Relaxed structures from a DFT study of interstitial Al in CdS (F-43m)

They can include metastable forms and reference structures, such as a clean host or a free molecule. Learned potentials proposed many of the starting structures, and made any amorphous part.

A periodic cell (AlCd27S27, charge +2, net moment 1 μB), relaxed in HSE06:
55
Lattice="-8.8163 0 8.8163 0 8.8163 8.8163 -8.8163 8.8163 0" pbc="T T T"
Cd -2.827 0.068 2.837
Cd -8.727 5.904 2.905
Cd -5.878 8.762 2.913
Cd -5.858 2.976 2.956
Cd -2.943 5.889 2.951
S -4.406 4.431 4.416
S -7.348 7.365 4.433
S -10.268 10.303 4.408
Cd -8.729 2.917 5.882
Cd -2.947 2.978 5.868
Cd -5.871 5.902 5.88
Cd -11.276 5.991 5.939
Cd -14.709 8.823 5.903
Cd -8.813 8.83 5.866
Cd -2.902 8.762 5.887
Cd -5.979 11.307 5.976
S -13.203 10.272 7.306
S -10.253 13.228 7.308
S -7.339 4.429 7.35
S -4.417 7.363 7.358
S -10.228 7.487 7.498
S -7.488 10.237 7.503
Cd -5.873 2.917 8.739
Cd -2.891 5.904 8.738
Cd -8.825 0.042 8.834
Cd -11.678 2.893 8.813
Cd -14.721 5.935 8.815
Cd -8.8 5.86 8.812
Cd -5.851 8.829 8.82
Cd -11.802 8.943 8.928
Cd -8.922 11.833 8.933
S -7.482 7.489 10.24
S -13.215 13.237 10.168
S -10.276 4.41 10.284
S -13.211 7.321 10.271
S -16.114 10.285 10.278
S -4.395 10.303 10.278
S -7.297 13.229 10.267
S -10.261 16.138 10.275
S -10.408 10.425 10.419
Cd -5.927 5.989 11.289
Cd -8.813 2.888 11.679
Cd -8.919 8.943 11.81
Cd -11.912 11.93 11.921
S -10.259 7.321 13.221
S -13.235 10.187 13.247
S -7.294 10.271 13.215
S -10.157 13.237 13.228
S -15.971 13.277 13.299
S -13.258 15.979 13.276
Al -13.777 13.789 13.791
Cd -8.804 5.932 14.727
S -13.288 13.282 15.984
S -10.267 10.286 16.126
S -16.173 16.2 16.183

A periodic cell (AlCd27S27, charge +1), relaxed in HSE06:
55
Lattice="-8.8163 0 8.8163 0 8.8163 8.8163 -8.8163 8.8163 0" pbc="T T T"
Cd -2.839 0.129 2.75
Cd -8.647 5.973 2.748
S -4.416 4.386 4.348
S -7.294 7.423 4.35
S -10.226 10.303 4.359
Cd -11.539 6.104 5.524
Cd -5.813 0.079 5.777
Cd -2.928 2.944 5.808
Cd -8.758 3.019 5.773
Cd -5.871 5.89 5.795
Cd -8.829 8.795 5.855
S -7.328 4.454 7.293
S -10.331 7.293 7.321
S -4.416 7.35 7.301
S -13.187 10.305 7.302
S -10.255 13.197 7.295
Cd -6.256 11.112 8.028
S -8.094 9.492 8.155
Cd -8.74 0.112 8.713
Cd -5.822 3.014 8.729
Cd -2.857 5.934 8.719
Cd -8.879 5.843 8.776
Cd -11.768 8.79 8.767
Cd -5.936 8.315 9.034
Cd -9.154 11.714 8.985
S -4.478 10.307 10.066
S -7.277 13.17 10.06
S -16.098 10.367 10.22
S -13.158 13.289 10.193
S -10.194 16.232 10.152
S -10.313 4.365 10.296
S -13.25 7.353 10.285
S -7.462 7.051 10.52
S -10.496 10.2 10.462
Cd -11.754 5.901 11.741
Cd -14.662 8.938 11.722
Cd -17.553 11.778 11.735
Cd -5.871 11.764 11.689
Cd -8.852 8.784 11.771
Cd -11.774 11.893 11.769
Cd -14.553 14.618 11.816
S -10.116 13.313 13.032
S -13.157 16.323 13.033
S -7.337 10.3 13.137
S -10.321 7.325 13.289
S -13.276 10.522 13.313
S -15.956 13.132 13.351
Al -14.381 12.061 14.641
Cd -11.767 8.908 14.703
Cd -17.567 14.712 14.709
S -13.002 13.478 15.822
S -10.237 10.375 16.07
S -16.098 16.239 16.073
Cd -11.736 11.868 17.462
Cd -14.605 14.764 17.47

A periodic cell (AlCd27S27, charge +3), relaxed in DD-RSH-CAM:
55
Lattice="-8.8163 0 8.8163 0 8.8163 8.8163 -8.8163 8.8163 0" pbc="T T T"
Cd -0.125 0.172 0.127
Cd -2.86 2.915 0.053
Cd -5.885 5.887 0.265
Cd -2.801 0.168 2.798
Cd -0.062 2.899 2.864
Cd -5.871 2.977 2.963
Cd -8.785 5.891 2.959
Cd -2.961 5.887 2.963
Cd -5.872 8.79 2.958
S -4.4 4.409 4.409
S -7.334 7.341 4.411
S -10.26 10.303 4.436
Cd -5.863 0.272 5.882
Cd -8.768 2.977 5.875
Cd -2.962 2.971 5.877
Cd -11.464 5.894 5.871
Cd -5.867 5.883 5.875
Cd -0.262 5.885 5.873
Cd -8.785 8.796 5.872
Cd -2.95 8.793 5.87
Cd -5.867 11.476 5.861
S -7.327 4.411 7.349
S -4.395 7.341 7.337
S -10.244 7.386 7.392
S -13.173 10.31 7.391
S -7.374 10.257 7.377
S -10.3 13.183 7.377
Cd -5.857 2.978 8.793
Cd -8.764 5.896 8.792
Cd -2.947 5.888 8.781
Cd -11.724 8.844 8.841
Cd -5.854 8.806 8.776
Cd -8.825 11.742 8.827
S -10.271 4.451 10.281
S -13.18 7.378 10.305
S -7.357 7.398 10.255
S -16.119 10.304 10.301
S -10.271 10.289 10.287
S -4.426 10.315 10.259
S -13.165 13.193 10.258
S -7.381 13.184 10.313
S -10.274 16.147 10.281
Cd -5.846 5.901 11.476
Cd -8.817 8.848 11.732
Cd -11.723 11.75 11.738
S -10.297 7.384 13.176
S -13.171 10.249 13.175
S -7.366 10.31 13.188
S -10.242 13.187 13.188
S -15.99 13.37 13.368
S -13.359 16.005 13.382
Al -14.678 14.697 14.686
S -13.368 13.366 16.002
S -15.996 15.995 15.999
S -10.293 10.307 16.123

A periodic cell (AlCd27S27, charge +2, net moment 1 μB), relaxed in DD-RSH-CAM:
55
Lattice="-8.8163 0 8.8163 0 8.8163 8.8163 -8.8163 8.8163 0" pbc="T T T"
Cd -2.835 0.061 2.845
Cd -8.727 5.903 2.904
Cd -2.942 5.887 2.95
Cd -5.877 8.761 2.912
Cd -5.857 2.974 2.954
S -4.406 4.431 4.416
S -7.349 7.366 4.433
S -10.267 10.303 4.404
Cd -8.729 2.916 5.881
Cd -2.946 2.977 5.867
Cd -5.871 5.902 5.881
Cd -11.275 5.994 5.944
Cd -14.706 8.82 5.901
Cd -8.815 8.832 5.867
Cd -2.901 8.762 5.886
Cd -5.982 11.307 5.98
S -13.203 10.271 7.303
S -10.252 13.228 7.306
S -7.34 4.43 7.351
S -4.418 7.364 7.359
S -10.226 7.493 7.503
S -7.493 10.236 7.508
Cd -5.872 2.916 8.739
Cd -2.89 5.902 8.738
Cd -8.824 0.041 8.833
Cd -11.684 2.898 8.808
Cd -14.719 5.932 8.811
Cd -8.802 5.862 8.814
Cd -5.853 8.83 8.821
Cd -11.802 8.944 8.929
Cd -8.923 11.832 8.934
S -7.487 7.494 10.237
S -13.216 13.238 10.169
S -10.276 4.406 10.283
S -13.211 7.32 10.269
S -16.115 10.287 10.28
S -4.392 10.303 10.277
S -7.294 13.229 10.265
S -10.263 16.139 10.277
S -10.409 10.427 10.42
Cd -5.932 5.992 11.288
Cd -8.808 2.894 11.686
Cd -8.919 8.943 11.809
Cd -11.91 11.927 11.919
S -10.258 7.319 13.22
S -13.236 10.189 13.248
S -7.292 10.27 13.214
S -10.158 13.238 13.229
S -15.961 13.278 13.297
S -13.258 15.969 13.276
Al -13.781 13.793 13.794
Cd -8.8 5.929 14.725
S -13.287 13.283 15.974
S -10.268 10.288 16.127
S -16.172 16.199 16.182

A periodic cell (AlCd27S27, charge +1), relaxed in DD-RSH-CAM:
55
Lattice="-8.8163 0 8.8163 0 8.8163 8.8163 -8.8163 8.8163 0" pbc="T T T"
Cd -2.84 0.134 2.746
Cd -8.642 5.971 2.743
S -4.415 4.386 4.347
S -7.294 7.425 4.349
S -10.224 10.303 4.358
Cd -11.539 6.104 5.52
Cd -5.813 0.077 5.778
Cd -2.927 2.943 5.808
Cd -8.758 3.018 5.774
Cd -5.87 5.891 5.794
Cd -8.824 8.799 5.86
S -7.328 4.456 7.294
S -10.33 7.294 7.317
S -4.416 7.353 7.3
S -13.187 10.306 7.302
S -10.253 13.199 7.292
Cd -6.257 11.117 8.042
S -8.092 9.492 8.169
Cd -8.739 0.112 8.713
Cd -5.822 3.013 8.73
Cd -2.856 5.935 8.716
Cd -8.88 5.842 8.776
Cd -11.768 8.789 8.767
Cd -5.936 8.306 9.042
Cd -9.164 11.712 8.99
S -4.481 10.307 10.059
S -7.275 13.165 10.053
S -16.098 10.368 10.221
S -13.156 13.292 10.191
S -10.194 16.233 10.153
S -10.313 4.363 10.298
S -13.252 7.353 10.286
S -7.466 7.041 10.527
S -10.504 10.196 10.467
Cd -11.753 5.902 11.741
Cd -14.659 8.942 11.725
Cd -17.549 11.781 11.738
Cd -5.87 11.762 11.688
Cd -8.852 8.783 11.77
Cd -11.776 11.895 11.77
Cd -14.552 14.615 11.819
S -10.112 13.314 13.029
S -13.156 16.328 13.028
S -7.337 10.299 13.137
S -10.321 7.326 13.29
S -13.28 10.529 13.315
S -15.951 13.128 13.354
Al -14.384 12.059 14.637
Cd -11.77 8.911 14.699
Cd -17.564 14.709 14.705
S -13.008 13.471 15.813
S -10.237 10.375 16.07
S -16.099 16.239 16.073
Cd -11.734 11.869 17.46
Cd -14.602 14.764 17.466
